Relaxed structures: GaAlSSe2

In GaAlSSe2, a fraction x of the Se atoms was replaced by Te. Every composition used one cell of 10 atoms with 4 of these sites, and the atoms and the lattice relaxed.

GaAlSSe2 (Cc), relaxed in r2SCAN (VASP):
{"group": "Cc", "cell": {"a": 6.608, "b": 11.614, "c": 6.658, "beta": 108.67}, "sites": [["Al", "4a", 0.4656, 0.2551, 0.9976], ["Ga", "4a", 0.009, 0.4144, 0.0008], ["S", "4a", 0.3613, 0.4097, 0.1257], ["Se", "4a", 0.3403, 0.079, 0.1152], ["Se", "4a", 0.3535, 0.257, 0.6131]]}

GaAlSSe2 (Cc), relaxed in PBEsol (GPAW):
{"group": "Cc", "cell": {"a": 6.558, "b": 11.493, "c": 6.627, "beta": 109.07}, "sites": [["Al", "4a", 0.0337, 0.245, 0.5022], ["Ga", "4a", 0.4924, 0.0866, 0.4992], ["S", "4a", 0.1319, 0.0876, 0.3681], ["Se", "4a", 0.1423, 0.2364, 0.8897], ["Se", "4a", 0.17, 0.4216, 0.3884]]}

Ga2Al2S2TeSe3 (P1), relaxed in PBEsol (GPAW):
10
Lattice="3.3319 -5.9027 -0.0245 3.2754 5.8709 -0.0548 -2.1811 -0.0062 6.3935" pbc="T T T"
Te 1.784 0.873 0.635
Se 2.119 -3.113 0.701
S 5.459 -1.084 0.78
Al 2.031 -2.994 3.144
Ga 2.256 1.008 3.215
Se 0.919 -0.963 3.91
Se 1.038 3.075 3.871
S 4.372 1.074 3.961
Al 0.905 3.04 6.305
Ga 1.196 -1.109 6.355

GaAlSTeSe (P1), relaxed in r2SCAN (VASP):
10
Lattice="3.4626 -6.0337 -0.0229 3.3371 5.9622 0.016 -2.1727 0.0444 6.5657" pbc="T T T"
Al 3.146 3.101 0.04
Te 1.95 0.853 0.737
Se 2.12 -3.075 0.778
S 5.554 -1.158 0.778
Al 2.062 -3.045 3.226
Ga 2.411 0.959 3.337
Te 1.134 3.19 3.978
Se 1.069 -0.985 4.086
S 4.505 1.091 4.074
Ga 1.317 -1.107 6.539

GaAlSTeSe (P1), relaxed in PBEsol (GPAW):
10
Lattice="3.4208 -5.9418 -0.0395 3.3149 5.8819 0.0021 -2.1817 0.0418 6.5116" pbc="T T T"
Al 3.119 3.057 0.02
Se 2.122 -3.115 0.739
Te 1.862 0.838 0.702
S 5.522 -1.094 0.787
Al 2.037 -3.001 3.186
Ga 2.372 0.967 3.294
Te 1.15 3.231 3.913
Se 0.98 -0.955 4.017
S 4.488 1.045 4.059
Ga 1.254 -1.1 6.473

Ga2Al2S2Te3Se (P1), relaxed in PBEsol (GPAW):
10
Lattice="3.4934 -5.9652 0.0082 3.391 5.907 0.0001 -2.1856 0.0139 6.6244" pbc="T T T"
Te 2.236 -3.271 0.713
S 5.658 -1.08 0.822
Te 1.95 0.819 0.755
Al 2.088 -3.019 3.345
Ga 2.439 0.99 3.36
Te 1.148 3.223 3.995
Se 1.072 -0.937 4.136
S 4.541 1.063 4.181
Ga 1.391 -1.095 6.594
Al 0.934 3.085 6.619

GaAlSTe2 (Cc), relaxed in r2SCAN (VASP):
{"group": "Cc", "cell": {"a": 6.998, "b": 12.316, "c": 7.179, "beta": 108.41}, "sites": [["Al", "4a", 0.0424, 0.2409, 0.502], ["Ga", "4a", 0.4782, 0.0898, 0.4944], ["S", "4a", 0.1431, 0.0956, 0.3806], ["Te", "4a", 0.1454, 0.2345, 0.8908], ["Te", "4a", 0.1611, 0.4251, 0.3798]]}

GaAlSTe2 (Cc), relaxed in PBEsol (GPAW):
{"group": "Cc", "cell": {"a": 6.922, "b": 12.1, "c": 7.11, "beta": 109.01}, "sites": [["Al", "4a", 0.0416, 0.241, 0.5028], ["Ga", "4a", 0.4801, 0.0917, 0.4944], ["S", "4a", 0.1357, 0.0928, 0.3723], ["Te", "4a", 0.1417, 0.2265, 0.8947], ["Te", "4a", 0.171, 0.4264, 0.3834]]}
